Relaxed structures: Sr2IrPtSn4

In Sr2IrPtSn4, a fraction x of the Sr atoms was replaced by Ca. Every composition used one cell of 8 atoms with 2 of these sites, and the atoms and the lattice relaxed.

Sr2IrPtSn4 (Amm2), relaxed in PBEsol (our DFT code):
{"group": "Amm2", "cell": {"a": 7.646, "b": 4.36, "c": 11.515}, "sites": [["Ir", "2a", 0, 0, 0.2764], ["Pt", "2b", 0.5, 0, 0.8499], ["Sn", "4c", 0.1989, 0, 0.7154], ["Sn", "4c", 0.2953, 0, 0.412], ["Sr", "2a", 0, 0, 0.0016], ["Sr", "2b", 0.5, 0, 0.1259]]}

Sr2IrPtSn4 (Amm2), relaxed in BEEF-vdW (VASP):
{"group": "Amm2", "cell": {"a": 7.874, "b": 4.436, "c": 11.783}, "sites": [["Ir", "2a", 0, 0, 0.2774], ["Pt", "2b", 0.5, 0, 0.849], ["Sn", "4c", 0.1976, 0, 0.7162], ["Sn", "4c", 0.2951, 0, 0.411], ["Sr", "2a", 0, 0, 0.0017], ["Sr", "2b", 0.5, 0, 0.126]]}

Sr2IrPtSn4 (Amm2), relaxed in HSE06 (our DFT code):
{"group": "Amm2", "cell": {"a": 7.641, "b": 4.388, "c": 11.738}, "sites": [["Ir", "2a", 0, 0, 0.2754], ["Pt", "2b", 0.5, 0, 0.8506], ["Sn", "4c", 0.1983, 0, 0.7191], ["Sn", "4c", 0.2954, 0, 0.4084], ["Sr", "2a", 0, 0, 0.0033], ["Sr", "2b", 0.5, 0, 0.1242]]}

Sr2IrPtSn4 (Amm2), relaxed in HISS+SOC (our DFT code):
{"group": "Amm2", "cell": {"a": 7.639, "b": 4.352, "c": 11.699}, "sites": [["Ir", "2a", 0, 0, 0.2758], ["Pt", "2b", 0.5, 0, 0.8496], ["Sn", "4c", 0.1982, 0, 0.7201], ["Sn", "4c", 0.2958, 0, 0.4078], ["Sr", "2a", 0, 0, 0.0036], ["Sr", "2b", 0.5, 0, 0.1237]]}

Sr2IrPtSn4 (Amm2), relaxed in BLYP (SIESTA):
{"group": "Amm2", "cell": {"a": 8.036, "b": 4.502, "c": 11.953}, "sites": [["Ir", "2a", 0, 0, 0.2759], ["Pt", "2b", 0.5, 0, 0.8514], ["Sn", "4c", 0.1983, 0, 0.715], ["Sn", "4c", 0.2934, 0, 0.4116], ["Sr", "2a", 0, 0, 0.0015], ["Sr", "2b", 0.5, 0, 0.1266]]}

SrCaIrPtSn4 (Amm2), relaxed in PBEsol (our DFT code):
{"group": "Amm2", "cell": {"a": 7.605, "b": 4.356, "c": 11.109}, "sites": [["Ca", "2a", 0, 0, 0.9971], ["Ir", "2a", 0, 0, 0.2734], ["Pt", "2b", 0.5, 0, 0.8517], ["Sn", "4c", 0.1982, 0, 0.7105], ["Sn", "4c", 0.2912, 0, 0.4179], ["Sr", "2b", 0.5, 0, 0.1297]]}

SrCaIrPtSn4 (Amm2), relaxed in BEEF-vdW (VASP):
{"group": "Amm2", "cell": {"a": 7.85, "b": 4.419, "c": 11.383}, "sites": [["Ca", "2a", 0, 0, 0.9982], ["Ir", "2a", 0, 0, 0.2746], ["Pt", "2b", 0.5, 0, 0.8505], ["Sn", "4c", 0.1969, 0, 0.7117], ["Sn", "4c", 0.2904, 0, 0.4165], ["Sr", "2b", 0.5, 0, 0.1288]]}

SrCaIrPtSn4 (Amm2), relaxed in HSE06 (our DFT code):
{"group": "Amm2", "cell": {"a": 7.619, "b": 4.374, "c": 11.268}, "sites": [["Ca", "2a", 0, 0, 0.999], ["Ir", "2a", 0, 0, 0.273], ["Pt", "2b", 0.5, 0, 0.8514], ["Sn", "4c", 0.1976, 0, 0.7132], ["Sn", "4c", 0.2915, 0, 0.4154], ["Sr", "2b", 0.5, 0, 0.1278]]}

SrCaIrPtSn4 (Amm2), relaxed in HISS+SOC (our DFT code):
{"group": "Amm2", "cell": {"a": 7.628, "b": 4.341, "c": 11.161}, "sites": [["Ca", "2a", 0, 0, 0.9986], ["Ir", "2a", 0, 0, 0.2738], ["Pt", "2b", 0.5, 0, 0.8504], ["Sn", "4c", 0.1975, 0, 0.7134], ["Sn", "4c", 0.2923, 0, 0.4155], ["Sr", "2b", 0.5, 0, 0.1279]]}

SrCaIrPtSn4 (Amm2), relaxed in BLYP (SIESTA):
{"group": "Amm2", "cell": {"a": 8.056, "b": 4.468, "c": 11.521}, "sites": [["Ca", "2a", 0, 0, 0.9974], ["Ir", "2a", 0, 0, 0.2744], ["Pt", "2b", 0.5, 0, 0.8518], ["Sn", "4c", 0.197, 0, 0.7106], ["Sn", "4c", 0.2881, 0, 0.4171], ["Sr", "2b", 0.5, 0, 0.1295]]}

Ca2IrPtSn4 (Amm2), relaxed in PBEsol (our DFT code):
{"group": "Amm2", "cell": {"a": 7.554, "b": 4.336, "c": 10.803}, "sites": [["Ca", "2a", 0, 0, 0.994], ["Ca", "2b", 0.5, 0, 0.1333], ["Ir", "2a", 0, 0, 0.2725], ["Pt", "2b", 0.5, 0, 0.8544], ["Sn", "4c", 0.2017, 0, 0.706], ["Sn", "4c", 0.2929, 0, 0.4211]]}

Ca2IrPtSn4 (Amm2), relaxed in HSE06 (our DFT code):
{"group": "Amm2", "cell": {"a": 7.627, "b": 4.334, "c": 10.867}, "sites": [["Ca", "2a", 0, 0, 0.9956], ["Ca", "2b", 0.5, 0, 0.1316], ["Ir", "2a", 0, 0, 0.2737], ["Pt", "2b", 0.5, 0, 0.8531], ["Sn", "4c", 0.2008, 0, 0.7077], ["Sn", "4c", 0.2929, 0, 0.4196]]}

Ca2IrPtSn4 (Amm2), relaxed in HISS+SOC (our DFT code):
{"group": "Amm2", "cell": {"a": 7.607, "b": 4.31, "c": 10.785}, "sites": [["Ca", "2a", 0, 0, 0.9949], ["Ca", "2b", 0.5, 0, 0.132], ["Ir", "2a", 0, 0, 0.2739], ["Pt", "2b", 0.5, 0, 0.8527], ["Sn", "4c", 0.2009, 0, 0.7076], ["Sn", "4c", 0.2936, 0, 0.4198]]}

Ca2IrPtSn4 (Amm2), relaxed in BLYP (SIESTA):
{"group": "Amm2", "cell": {"a": 8.029, "b": 4.426, "c": 11.208}, "sites": [["Ca", "2a", 0, 0, 0.995], ["Ca", "2b", 0.5, 0, 0.1328], ["Ir", "2a", 0, 0, 0.2736], ["Pt", "2b", 0.5, 0, 0.8543], ["Sn", "4c", 0.2015, 0, 0.7066], ["Sn", "4c", 0.2904, 0, 0.4198]]}
